Relaxed structures: Tl2MnSnCl6

Films of Tl2MnSnCl6 were cut with (10-10) or (11-20) faces. Each has the bulk's composition, and bare surfaces. Indices refer to the conventional cell of the ordered crystal (R-3). The in-plane lattice was held at the bulk's, and all atoms relaxed.

The (10-10) surface of Tl2MnSnCl6 (R-3), 8.6 Å film, spin-polarized, not the ground state, relaxed in PBEsol:
40
Lattice="7.4164 0 0 0 17.3034 0 0 0 20.8024" pbc="T T F"
Cl 4.567 6.607 6.224
Cl 1.79 15.772 6.721
Cl 0.377 9.627 6.968
Sn 3.787 14.21 7.01
Tl 3.394 9.361 7.078
Cl 1.805 3.775 7.277
Tl 3.55 0.952 7.521
Cl 6.753 0.972 7.793
Mn 3.403 5.375 7.77
Cl 6.412 13.013 8.105
Cl 2.482 12.457 8.286
Tl 6.734 7.209 8.508
Mn 0.034 11.076 8.751
Cl 2.44 7.111 9.011
Cl 5.04 4.313 9.083
Cl 4.293 15.604 9.078
Sn 0.045 2.791 9.385
Tl 0.077 15.596 9.379
Cl 5.336 9.914 9.476
Cl 2.334 1.224 10.223
Cl 1.374 10.312 10.58
Cl 5.789 1.622 11.327
Sn 3.664 8.745 11.418
Tl 3.631 13.243 11.423
Cl 6.085 7.223 11.719
Cl 6.831 13.235 11.725
Cl 1.268 4.425 11.792
Mn 3.674 0.46 12.051
Tl 4.391 4.327 12.294
Cl 1.227 16.382 12.517
Cl 4.712 15.826 12.698
Mn 0.305 6.161 13.033
Cl 4.371 10.563 13.009
Tl 0.158 10.583 13.281
Cl 1.903 7.76 13.526
Tl 0.314 2.175 13.725
Cl 3.332 1.909 13.835
Sn 7.338 14.629 13.793
Cl 1.918 13.067 14.081
Cl 6.557 4.928 14.579

The (11-20) surface of Tl2MnSnCl6 (R-3), 11.1 Å film, spin-polarized, not the ground state, relaxed in PBEsol:
30
Lattice="7.1835 0 0 -0.4735 10.3141 0 0 0 23.9032" pbc="T T F"
Cl 0.455 10.262 6.862
Cl 5.201 5.023 7.183
Cl 3.036 7.589 7.814
Sn 2.691 10.255 7.981
Tl 6.979 2.704 8.343
Tl 6.276 7.671 8.358
Cl 2.929 2.814 8.613
Mn 3.355 5.238 8.597
Cl 1.042 5.432 9.456
Cl 1.437 9.992 10.245
Cl 5.009 9.912 10.286
Cl 4.504 5.649 10.652
Cl 6.982 2.42 11.43
Tl 3.493 2.154 11.7
Mn 0 0 11.952
Sn -0.237 5.157 11.952
Tl 3.217 8.16 12.204
Cl -0.272 7.894 12.473
Cl 2.206 4.666 13.251
Cl 1.701 0.402 13.617
Cl 5.273 0.322 13.658
Cl 5.668 4.882 14.447
Mn 3.355 5.076 15.306
Cl 3.781 7.5 15.291
Tl 0.434 2.643 15.545
Tl -0.269 7.61 15.561
Sn 4.019 0.059 15.922
Cl 3.674 2.725 16.089
Cl 1.509 5.291 16.72
Cl 6.255 0.052 17.042
